Orthorhombic Ni2Co3Cu3Al8 from first principles

This crystal was derived from RuCu3Al4 (Cmmm; itself made from AlCu by substitution) by replacing Ru by Ni, then replacing 50% of the Cu by Co in an ordered pattern.

How was it computed?
Structure relaxed by r2SCAN in the program VASP. Relaxed separately: the machine-learned potential MACE-MPA-0.

Computing times, on virtual CPUs of a shared Intel Xeon server
Method | k-points | One run
r2SCAN (VASP) | 6×5×6 | not given
r2SCAN (GPAW) | 6×5×6 | 7.9 min on 8 CPUs
MACE-MPA-0 | n/a | under 1 s on 1 CPU
One run is the wall time to compute the 16-atom cell from scratch, at fixed geometry with those k-points, plus any analysis of its bands, orbitals and charges, which differs between methods.

The properties listed below are for a state with no moment on Co or Ni. The density of states is a broadened average over interpolated bands, and can be 20% or more from the value at the Fermi level itself.

What does the calculation predict?
Formation energy (eV/atom): r2SCAN gives −0.457, MACE-MPA-0 gives −0.466
Volume per atom (Å³): r2SCAN gives 11.95, MACE-MPA-0 gives 12.20
Bulk modulus (GPa): MACE-MPA-0 gives 162
Density of states within 0.4 eV of E_F (states/eV per atom): r2SCAN gives 0.43

It has no band gap in r2SCAN. The force field EAM disagrees on the volume per atom, giving 13.35 Å³.

What is known of its stability?
At 0 K, MACE-MPA-0 finds no imaginary vibration at the zone centre. Its r2SCAN energy of mixing from NiCu3Al4 and NiCo3Al4 in the Cmmm structure is +7 meV/atom.

Where are the atoms?
The crystal is orthorhombic (Amm2). Its primitive cell in extended XYZ format, in Å:
16
Lattice="-5.6745 0 0 0 0 -5.7134 -2.8373 -5.8994 0" pbc="T T T"
Al -4.274 -4.433 -5.682
Al -4.274 -4.433 -2.888
Al -7.075 -4.433 -5.682
Al -7.075 -4.433 -2.888
Al -1.427 -1.467 -5.699
Al -1.427 -1.467 -2.871
Al -4.247 -1.467 -5.699
Al -4.247 -1.467 -2.871
Co -2.837 -2.98 -4.285
Co -5.675 -2.971 -1.428
Co -2.837 -5.842 -4.285
Cu -2.837 -2.933 -1.428
Cu -5.675 -2.876 -4.285
Cu -5.675 -0.062 -1.428
Ni -2.837 -0.1 -4.285
Ni -5.675 -5.833 -1.428